Crystal record: Y2IrSi2 (C2/m)

The starting structure is a calculated one, made by putting other elements into a structure from the Materials Project or the Crystallography Open Database and relaxing it with the learned potential PET-OMat.

Method
Our DFT code relaxed the cell in r2SCAN, with our DFT code's soft PAW datasets, plane waves to 500 eV, Gaussian smearing of 0.1 eV. That geometry also served for the hybrid HSE06 (our DFT code). A copy was also relaxed with PBEsol (our DFT code) and the machine-learned potential PET-OMAD-S.

Computing times, on virtual CPUs of a shared AMD EPYC server
Method | k-points | One run
r2SCAN (our DFT code) | 8×8×4 | 76 s on 1 CPU
r2SCAN (VASP) | 8×8×4 | not given
PBEsol (our DFT code) | 8×8×4 | 67 s on 1 CPU
r2SCAN+SOC (our DFT code) | 8×8×4 | 64 s on 4 CPUs
HSE06 (our DFT code) | 8×8×4 | 50 s on 8 CPUs
HISS (our DFT code) | 8×8×4 | 50 s on 8 CPUs
PET-OMAD-S | n/a | under 1 s on 1 CPU
One run is the wall time to compute the 10-atom cell from scratch, at fixed geometry with those k-points, plus any analysis of its bands, orbitals and charges, which differs between methods.

HSE06 tends to make a metal's bands too wide and its moments too large, so a GGA is often nearer to measurement. The density of states is a broadened average over interpolated bands, and can be 20% or more from the value at the Fermi level itself.

Structure
The crystal is monoclinic (C2/m). Its primitive cell in POSCAR format:
Y2IrSi2
1.0
5.3067 -2.1029 -0.0073
5.3067 2.1029 -0.0073
-4.8624 0 8.7893
Si Y Ir
4 4 2
Direct
0.3559 0.3559 0.9344
0.6441 0.6441 0.0656
0.4901 0.4901 0.6236
0.5099 0.5099 0.3764
0.0056 0.0056 0.1768
0.9944 0.9944 0.8232
0.1838 0.1838 0.6088
0.8162 0.8162 0.3912
0.2738 0.2738 0.1257
0.7262 0.7262 0.8743

Stability
At 0 K, PBEsol finds no imaginary vibration at the zone centre.

Properties
Property | r2SCAN | HSE06 | PBEsol | PET-OMAD-S
Formation energy (eV/atom) | −1.052 | n/a | −1.028 | −1.036
Volume per atom (Å³) | 19.60 | n/a | 19.10 | 19.10
Bulk modulus (GPa) | n/a | n/a | 120 | 108
Density of states at E_F (states/eV per atom) | 0.59 | 0.49 | 0.65 | n/a
Shear modulus (GPa) | n/a | n/a | 75 | 66
Debye temperature from elasticity (K) | n/a | n/a | 392 | 369
Highest phonon at Γ (cm⁻¹) | n/a | n/a | 375 | 371

It has no band gap in r2SCAN. It has none in HSE06 or HISS either.